Relaxed structures: MgMo4Al

Biaxial strain was applied to MgMo4Al in the (001) plane. Positive strain is tensile. Indices refer to the conventional cell of the ordered crystal (C2/m). On the tetragonal axes of the simpler crystal in which Mg and Al aren't told apart, (001) is of the type {101}. The atoms and the rest of the lattice relaxed, so that the only stress is the imposed one.

MgMo4Al (C2/m), -2.4% biaxial strain in the (001) plane, relaxed in r2SCAN (VASP):
{"group": "C2/m", "cell": {"a": 9.454, "b": 3.178, "c": 6.653, "beta": 109.16}, "sites": [["Al", "2c", 0, 0, 0.5], ["Mg", "2a", 0, 0, 0], ["Mo", "4i", 0.1785, 0.5, 0.8313], ["Mo", "4i", 0.1802, 0.5, 0.3426]]}

MgMo4Al (C2/m), -2.4% biaxial strain in the (001) plane, relaxed in PBEsol (VASP):
{"group": "C2/m", "cell": {"a": 9.421, "b": 3.157, "c": 6.611, "beta": 109.14}, "sites": [["Al", "2c", 0, 0, 0.5], ["Mg", "2a", 0, 0, 0], ["Mo", "4i", 0.1792, 0.5, 0.832], ["Mo", "4i", 0.1805, 0.5, 0.3432]]}

MgMo4Al (C2/m), -1.2% biaxial strain in the (001) plane, relaxed in r2SCAN (VASP):
{"group": "C2/m", "cell": {"a": 9.57, "b": 3.217, "c": 6.584, "beta": 109.31}, "sites": [["Al", "2c", 0, 0, 0.5], ["Mg", "2a", 0, 0, 0], ["Mo", "4i", 0.1796, 0.5, 0.833], ["Mo", "4i", 0.1816, 0.5, 0.3436]]}

MgMo4Al (C2/m), -1.2% biaxial strain in the (001) plane, relaxed in PBEsol (VASP):
{"group": "C2/m", "cell": {"a": 9.537, "b": 3.196, "c": 6.543, "beta": 109.31}, "sites": [["Al", "2c", 0, 0, 0.5], ["Mg", "2a", 0, 0, 0], ["Mo", "4i", 0.1803, 0.5, 0.8338], ["Mo", "4i", 0.1818, 0.5, 0.3442]]}

MgMo4Al (C2/m), +1.2% biaxial strain in the (001) plane, relaxed in r2SCAN (VASP):
{"group": "C2/m", "cell": {"a": 9.803, "b": 3.296, "c": 6.474, "beta": 110.25}, "sites": [["Al", "2c", 0, 0, 0.5], ["Mg", "2a", 0, 0, 0], ["Mo", "4i", 0.1813, 0.5, 0.838], ["Mo", "4i", 0.1833, 0.5, 0.3472]]}

MgMo4Al (C2/m), +1.2% biaxial strain in the (001) plane, relaxed in PBEsol (VASP):
{"group": "C2/m", "cell": {"a": 9.769, "b": 3.273, "c": 6.43, "beta": 110.16}, "sites": [["Al", "2c", 0, 0, 0.5], ["Mg", "2a", 0, 0, 0], ["Mo", "4i", 0.1818, 0.5, 0.838], ["Mo", "4i", 0.1835, 0.5, 0.3471]]}

MgMo4Al (C2/m), +2.4% biaxial strain in the (001) plane, relaxed in r2SCAN (VASP):
{"group": "C2/m", "cell": {"a": 9.919, "b": 3.335, "c": 6.427, "beta": 110.78}, "sites": [["Al", "2c", 0, 0, 0.5], ["Mg", "2a", 0, 0, 0], ["Mo", "4i", 0.1816, 0.5, 0.8397], ["Mo", "4i", 0.1838, 0.5, 0.3487]]}

MgMo4Al (C2/m), +2.4% biaxial strain in the (001) plane, relaxed in PBEsol (VASP):
{"group": "C2/m", "cell": {"a": 9.885, "b": 3.312, "c": 6.381, "beta": 110.74}, "sites": [["Al", "2c", 0, 0, 0.5], ["Mg", "2a", 0, 0, 0], ["Mo", "4i", 0.182, 0.5, 0.8397], ["Mo", "4i", 0.184, 0.5, 0.3487]]}

MgMo4Al (C2/m), +2.4% biaxial strain in the (001) plane, other dimensions held, relaxed in r2SCAN (VASP):
{"group": "C2/m", "cell": {"a": 9.919, "b": 3.335, "c": 6.545, "beta": 110.17}, "sites": [["Al", "2c", 0, 0, 0.5], ["Mg", "2a", 0, 0, 0], ["Mo", "4i", 0.1826, 0.5, 0.8382], ["Mo", "4i", 0.1849, 0.5, 0.348]]}

MgMo4Al (C2/m), +2.4% biaxial strain in the (001) plane, other dimensions held, relaxed in PBEsol (VASP):
{"group": "C2/m", "cell": {"a": 9.885, "b": 3.312, "c": 6.501, "beta": 110.08}, "sites": [["Al", "2c", 0, 0, 0.5], ["Mg", "2a", 0, 0, 0], ["Mo", "4i", 0.183, 0.5, 0.8381], ["Mo", "4i", 0.1851, 0.5, 0.3479]]}
